Relaxed structures: Ag2Sn3GeTe6

In Ag2Sn3GeTe6, every Ag atom was replaced by Li, Na or Cu. Each began in the structure of Ag2Sn3GeTe6, and the atoms and the lattice relaxed within its symmetry.

Ag2Sn3GeTe6 (C2/m), relaxed in PBEsol (GPAW):
{"group": "C2/m", "cell": {"a": 18.46, "b": 4.246, "c": 8.46, "beta": 102.84}, "sites": [["Ag", "4i", 0.1669, 0.5, 0.8305], ["Ge", "2c", 0, 0, 0.5], ["Sn", "2a", 0, 0, 0], ["Sn", "4i", 0.1654, 0.5, 0.3297], ["Te", "4i", 0.0041, 0.5, 0.7407], ["Te", "4i", 0.1634, 0, 0.5914], ["Te", "4i", 0.1716, 0, 0.072]]}

Li2Sn3GeTe6 (C2/m), relaxed in PBEsol (GPAW):
{"group": "C2/m", "cell": {"a": 18.486, "b": 4.223, "c": 8.514, "beta": 103.39}, "sites": [["Ge", "2c", 0, 0, 0.5], ["Li", "4i", 0.169, 0.5, 0.8368], ["Sn", "2a", 0, 0, 0], ["Sn", "4i", 0.1665, 0.5, 0.3327], ["Te", "4i", 0.0044, 0.5, 0.7412], ["Te", "4i", 0.1629, 0, 0.593], ["Te", "4i", 0.1702, 0, 0.0784]]}

Na2Sn3GeTe6 (C2/m), relaxed in PBEsol (GPAW):
{"group": "C2/m", "cell": {"a": 19.005, "b": 4.253, "c": 8.887, "beta": 104.33}, "sites": [["Ge", "2c", 0, 0, 0.5], ["Na", "4i", 0.1673, 0.5, 0.845], ["Sn", "2a", 0, 0, 0], ["Sn", "4i", 0.1676, 0.5, 0.3414], ["Te", "4i", 0.0023, 0.5, 0.2633], ["Te", "4i", 0.162, 0, 0.5822], ["Te", "4i", 0.1663, 0, 0.1017]]}

Cu2Sn3GeTe6 (C2/m), relaxed in PBEsol (GPAW):
{"group": "C2/m", "cell": {"a": 18.123, "b": 4.166, "c": 8.338, "beta": 103.7}, "sites": [["Cu", "4i", 0.1691, 0.5, 0.8336], ["Ge", "2c", 0, 0, 0.5], ["Sn", "2a", 0, 0, 0], ["Sn", "4i", 0.1627, 0.5, 0.3302], ["Te", "4i", 0.0128, 0.5, 0.7454], ["Te", "4i", 0.1653, 0, 0.6057], ["Te", "4i", 0.1758, 0, 0.0642]]}

Na2Sn3GeTe6 (C2/m), held on the lattice of Ag2Sn3GeTe6, relaxed in r2SCAN (VASP):
{"group": "C2/m", "cell": {"a": 18.766, "b": 4.302, "c": 8.604, "beta": 102.95}, "sites": [["Ge", "2c", 0, 0, 0.5], ["Na", "4i", 0.1665, 0.5, 0.8415], ["Sn", "2a", 0, 0, 0], ["Sn", "4i", 0.1684, 0.5, 0.3378], ["Te", "4i", 0.0019, 0.5, 0.2623], ["Te", "4i", 0.1621, 0, 0.5853], ["Te", "4i", 0.1673, 0, 0.0931]]}

Na2Sn3GeTe6 (C2/m), held on the lattice of Ag2Sn3GeTe6, relaxed in PBEsol (GPAW):
{"group": "C2/m", "cell": {"a": 18.46, "b": 4.246, "c": 8.461, "beta": 102.84}, "sites": [["Ge", "2c", 0, 0, 0.5], ["Na", "4i", 0.1669, 0.5, 0.8438], ["Sn", "2a", 0, 0, 0], ["Sn", "4i", 0.1687, 0.5, 0.3402], ["Te", "4i", 0.0014, 0.5, 0.263], ["Te", "4i", 0.1616, 0, 0.5877], ["Te", "4i", 0.1673, 0, 0.0939]]}
